Monoclinic Ga2AlInAsBi3 from first principles

This crystal was built from Ga2Al2AsSb3 (Cm; itself made from GaSb by substitution) by replacing 50% of the Al by In in an ordered pattern, then replacing Sb by Bi.

Method
VASP relaxed the cell in PBEsol, with PBE PAW potentials (Al, Ga_d, As, In_d, Bi_d), a 450 eV cutoff, Gaussian smearing of 0.1 eV. A copy was also relaxed with the machine-learned potential MACE-MPA-0 and LDA (our DFT code).

Computing times, on virtual CPUs of a shared Intel Xeon (Granite Rapids) server
Method | k-points | One run
PBEsol (VASP) | 8×8×5 | not given
LDA (our DFT code) | 8×8×5 | 2.4 min on 2 CPUs
r2SCAN+SOC (our DFT code) | 8×8×5 | 11 min on 4 CPUs
MACE-MPA-0 | n/a | under 1 s on 1 CPU
One run is the wall time to compute the 8-atom cell from scratch, at fixed geometry with those k-points, plus any analysis of its bands, orbitals and charges, which differs between methods.

The density of states is a broadened average over interpolated bands, and can be 20% or more from the value at the Fermi level itself. The orbitals' densities at the program's own Fermi level add up to more than the PBEsol density of states. Two such values in three are over 10% too low, and some by half.

Properties
Property | PBEsol | MACE-MPA-0 | LDA
Formation energy (eV/atom) | 0.012 | −0.027 | 0.000
Volume per atom (Å³) | 30.75 | 31.87 | 29.81
Bulk modulus (GPa) | n/a | 41 | n/a
Density of states at E_F (states/eV per atom) | 0.07 | n/a | 0.07

It has no band gap in PBEsol.

Stability
At 0 K, MACE-MPA-0 finds no imaginary vibration in a supercell of 64 atoms.

Structure
The crystal is monoclinic (Cm). Its primitive cell in fractional coordinates:
a, b, c = 7.702, 7.702, 7.679 Å; α, β, γ = 99.47°, 99.47°, 33.25°
In 0.0166 0.0166 0.0039
Al 0.7452 0.7452 0.2306
Ga 0.4964 0.4964 0.5006
Ga 0.2435 0.2435 0.7661
As 0.1986 0.1986 0.0676
Bi 0.4317 0.4317 0.8059
Bi 0.9337 0.9337 0.3139
Bi 0.6845 0.6845 0.5613